Crystal record: CoNi4Ir7 (Cmmm)

This crystal was derived from Fe5Ir7 (Cmmm) by replacing 20% of the Fe by Co in an ordered pattern, then replacing Fe by Ni.

Method
The DFT code relaxed the cell in PBEsol, with the DFT code's soft PAW datasets, plane waves to 420 eV, Gaussian smearing of 0.1 eV. That geometry also served for the hybrid HSE06. A copy was also relaxed with the machine-learned potential MACE-MPA-0 and r2SCAN.

Computing times, on virtual CPUs of a shared AMD EPYC server
Method | k-points | One run
PBEsol | 6×6×8 | 72 s on 1 CPU
r2SCAN | 6×6×8 | 66 s on 1 CPU
HSE06 | 6×6×8 | 69 s on 12 CPUs
HSEsol | 6×6×8 | 64 s on 12 CPUs
MACE-MPA-0 | n/a | under 1 s on 1 CPU
PBEsol+DMFT (w2dynamics) | 10×8×8 | not given
One run is the wall time to compute the 12-atom cell from scratch, at fixed geometry with those k-points, plus any analysis of its bands, orbitals and charges, which differs between methods. DMFT's k-points and times are for primitive cells, which can have fewer atoms, and one run covers its bands and all the iterations of its loop.

The properties listed below are for a state with no moment on Co or Ni. HSE06 tends to make a metal's bands too wide and its moments too large, so a GGA is often nearer to measurement. The density of states is a broadened average over interpolated bands, and can be 20% or more from the value at the Fermi level itself.

Structure
The crystal is orthorhombic (Cmmm). Its primitive cell in fractional coordinates:
a, b, c = 8.227, 8.227, 3.705 Å; α, β, γ = 90°, 90°, 142.91°
Co 0 0 0
Ni 0 0.5 0.5
Ni 0.5 0 0.5
Ni 0.8314 0.1686 0
Ni 0.1686 0.8314 0
Ir 0.5 0.5 0
Ir 0.6713 0.3287 0
Ir 0.3287 0.6713 0
Ir 0.1577 0.3293 0.5
Ir 0.8423 0.6707 0.5
Ir 0.3293 0.1577 0.5
Ir 0.6707 0.8423 0.5

Properties
Property | Method and value
Formation energy (eV/atom) | PBEsol gives 0.030, MACE-MPA-0 gives 0.029, r2SCAN gives 0.070
Volume per atom (Å³) | PBEsol gives 12.60, MACE-MPA-0 gives 13.16, r2SCAN gives 12.73
Bulk modulus (GPa) | MACE-MPA-0 gives 308
Density of states within 0.4 eV of E_F (states/eV per atom) | PBEsol gives 1.35, HSE06 gives 0.87, r2SCAN gives 1.30

It has no band gap in PBEsol, and the states at the Fermi level are mainly Ir d and Ni d. It has none in HSE06 or HSEsol either. Dynamical mean-field theory (PBEsol+DMFT in w2dynamics; U = 7.3 eV and J = 0.88 eV on Co d; U = 8.5 eV and J = 0.93 eV on Ni d) describes the paramagnet at 600 K. Such results depend on U and J. The paramagnet is a Fermi liquid. It has a mass enhancement of 1.3 and no large unscreened d moment.

Stability
At 0 K, MACE-MPA-0 finds no imaginary vibration in a supercell of 24 atoms. In PBEsol it is unstable against its elements.